Relaxed structures from a DFT study of interstitial Co in ZnO (P63mc)

They can include metastable forms and reference structures, such as a clean host or a free molecule. Learned potentials proposed many of the starting structures, and made any amorphous part.

A periodic cell (CoO36Zn36, charge +1, net moment 2 μB), relaxed in DD-RSH-CAM:
73
Lattice="9.7064 0 0 4.8532 8.406 0 0 0 10.4233" pbc="T T T"
Zn 8.041 4.712 0.005
Zn 6.485 7.464 0.008
Zn 12.92 7.466 0.006
Co 9.735 2.76 0.896
O 3.205 1.884 1.973
O 6.486 1.885 1.973
O 4.844 4.685 1.966
O 8.118 4.692 2.016
O 11.272 4.688 2.007
O 6.462 7.517 1.984
O 9.698 7.496 1.967
O 12.935 7.516 1.981
O 9.701 1.978 2.527
Zn 4.845 0.96 2.558
Zn 3.221 3.759 2.588
Zn 6.465 3.758 2.59
Zn 4.845 6.552 2.573
Zn 8.08 6.585 2.596
Zn 11.314 6.583 2.592
Zn 1.652 0.934 2.709
Zn 8.041 0.936 2.701
Zn 9.692 4.004 2.996
O 4.848 0.934 4.532
O 4.848 6.533 4.543
O 3.229 3.767 4.565
O 6.467 3.767 4.567
O 8.103 6.534 4.57
O 11.298 6.535 4.566
O 1.64 0.926 4.702
O 8.057 0.927 4.695
O 9.701 3.786 4.883
Zn 9.701 1.849 5.211
Zn 3.281 1.908 5.166
Zn 6.416 1.907 5.164
Zn 4.848 4.683 5.205
Zn 6.468 7.424 5.17
Zn 12.935 7.426 5.165
Zn 9.702 7.494 5.208
Zn 8.011 4.72 5.295
Zn 11.392 4.72 5.292
O 3.298 1.911 7.132
O 6.391 1.911 7.13
O 6.474 7.38 7.135
O 12.925 7.382 7.131
O 4.848 4.671 7.182
O 11.342 4.67 7.248
O 9.698 7.481 7.194
O 9.698 1.789 7.324
O 8.059 4.668 7.251
Zn 1.794 0.833 7.57
Zn 7.895 0.833 7.571
Zn 9.701 3.764 7.709
Zn 4.844 0.938 7.84
Zn 3.256 3.738 7.836
Zn 6.438 3.736 7.838
Zn 4.845 6.522 7.817
Zn 8.096 6.535 7.841
Zn 11.301 6.537 7.837
Zn 9.698 1.468 9.357
O 1.755 0.822 9.584
O 7.937 0.823 9.585
O 4.846 0.958 9.807
O 3.236 3.743 9.81
O 6.468 3.742 9.812
O 9.71 3.726 9.752
O 8.098 6.535 9.811
O 11.305 6.543 9.807
O 4.848 6.561 9.8
Zn 3.21 1.868 10.413
Zn 6.484 1.868 10.413
Zn 4.853 4.68 10.419
Zn 11.377 4.723 10.419
Zn 9.701 7.501 10.419

A periodic cell (CoO36Zn36, charge +2, net moment 3 μB), relaxed in DD-RSH-CAM:
73
Lattice="9.7064 0 0 4.8532 8.406 0 0 0 10.4233" pbc="T T T"
Zn 3.344 1.812 0.117
Zn 9.612 1.818 0.114
Zn 11.327 4.791 0.117
O 4.833 4.659 1.927
O 8.112 4.659 1.929
O 6.473 7.5 1.928
O 3.243 1.867 2.038
O 6.474 1.852 1.964
O 9.706 1.869 2.035
O 11.326 4.676 2.038
O 9.724 7.482 1.967
O 12.928 7.483 1.965
Zn 6.472 3.728 2.535
Zn 4.847 6.544 2.534
Zn 8.098 6.544 2.536
Zn 4.879 0.923 2.648
Zn 8.071 0.924 2.648
Zn 11.327 6.564 2.649
Zn 1.62 0.926 2.651
Zn 3.247 3.743 2.652
Zn 9.7 3.743 2.653
O 6.477 3.72 4.507
O 4.843 6.553 4.507
O 8.111 6.552 4.509
O 1.626 0.93 4.642
O 4.855 0.941 4.625
O 8.105 0.942 4.624
O 3.25 3.743 4.644
O 9.707 3.744 4.646
O 11.332 6.533 4.626
Zn 4.909 4.704 5.094
Zn 8.045 4.703 5.096
Zn 6.476 7.421 5.096
Zn 3.247 1.869 5.202
Zn 6.479 1.882 5.198
Zn 9.712 1.87 5.204
Zn 11.333 4.676 5.204
Zn 9.705 7.471 5.199
Zn 12.957 7.472 5.199
O 4.966 4.737 7.086
O 7.971 4.742 7.087
O 6.473 7.342 7.088
O 6.474 1.872 7.185
O 9.707 7.471 7.187
O 12.944 7.473 7.187
O 3.167 1.909 7.264
O 9.784 1.915 7.269
O 11.324 4.583 7.27
Zn 1.623 0.704 7.595
Zn 3.438 3.848 7.59
Zn 9.502 3.857 7.588
Zn 4.863 0.932 7.819
Zn 8.088 0.933 7.819
Zn 6.47 3.722 7.813
Zn 4.841 6.547 7.812
Zn 8.104 6.549 7.814
Zn 11.327 6.544 7.82
Co 11.326 2.808 8.752
O 1.626 1.033 9.72
O 3.159 3.69 9.722
O 9.791 3.696 9.72
O 4.872 0.931 9.788
O 8.087 0.932 9.788
O 6.476 3.739 9.781
O 4.859 6.543 9.78
O 8.097 6.544 9.781
O 11.331 6.553 9.788
Zn 6.478 1.866 10.419
Zn 4.849 4.67 10.387
Zn 8.101 4.671 10.388
Zn 6.477 7.487 10.388
Zn 9.719 7.479 10.421
Zn 12.943 7.48 10.42
